Relaxed structures: KNbO3

One point defect at a time was put into KNbO3: O vacancy (5-fold site); K vacancy. The perfect cell has 30 atoms. Its lattice was held, and the atoms relaxed.

A neutral O vacancy (5-fold site) in KNbO3 (Amm2), 30-atom cell, relaxed in r2SCAN (VASP):
{"group": "C2/m", "cell": {"a": 11.48, "b": 7.935, "c": 9.039, "beta": 108.51}, "sites": [["K", "4i", 0.0839, 0, 0.8366], ["K", "4i", 0.0852, 0.5, 0.8393], ["K", "4i", 0.2471, 0, 0.4999], ["Nb", "4h", 0, 0.2419, 0.5], ["Nb", "8j", 0.1663, 0.2502, 0.1652], ["O", "2c", 0, 0, 0.5], ["O", "4e", 0.25, 0.25, 0], ["O", "4g", 0, 0.2543, 0], ["O", "4i", 0.1619, 0, 0.1687], ["O", "4i", 0.1732, 0.5, 0.1714], ["O", "8j", 0.0816, 0.261, 0.3371], ["O", "8j", 0.163, 0.2617, 0.6627]]}

A neutral O vacancy (5-fold site) in KNbO3 (Amm2), 30-atom cell, relaxed in PBEsol (Quantum ESPRESSO):
{"group": "C2/m", "cell": {"a": 11.393, "b": 7.924, "c": 8.982, "beta": 108.49}, "sites": [["K", "4i", 0.0842, 0, 0.8378], ["K", "4i", 0.0854, 0.5, 0.8402], ["K", "4i", 0.2474, 0, 0.4998], ["Nb", "4h", 0, 0.2409, 0.5], ["Nb", "8j", 0.1663, 0.2503, 0.1655], ["O", "2c", 0, 0, 0.5], ["O", "4e", 0.25, 0.25, 0], ["O", "4g", 0, 0.2548, 0], ["O", "4i", 0.1616, 0, 0.1691], ["O", "4i", 0.1738, 0.5, 0.1721], ["O", "8j", 0.0817, 0.2618, 0.3372], ["O", "8j", 0.163, 0.2627, 0.6627]]}

A neutral K vacancy in KNbO3 (Amm2), 30-atom cell, spin-polarized, relaxed in r2SCAN (VASP):
29
Lattice="-4.0623 3.9673 4.0551 -4.0623 -3.9673 4.0551 4.0245 0 8.0941" pbc="T T T"
O -2.437 -1.981 3.529
O -2.437 1.981 3.529
K -0.48 0 3.624
O -4.424 -1.986 5.601
O -0.403 -1.964 5.583
O -2.42 0 5.584
O 1.592 0 5.607
O -4.424 1.986 5.601
O -0.403 1.964 5.583
Nb -2.544 -1.999 5.753
Nb -2.544 1.999 5.753
O -2.477 -1.965 7.613
O -2.477 1.965 7.613
K -4.546 0 7.696
K -0.497 0 7.693
K 3.565 0 7.673
O -6.502 0 9.612
O -2.429 0 9.624
O 1.608 0 9.617
O -0.421 -1.966 9.672
Nb 1.439 -1.998 9.742
O -0.421 1.966 9.672
Nb 1.439 1.998 9.742
Nb -2.594 -1.981 9.785
Nb -2.594 1.981 9.785
O -2.449 -2.004 11.658
K -0.499 0 11.75
O -2.449 2.004 11.658
O -2.427 0 13.696
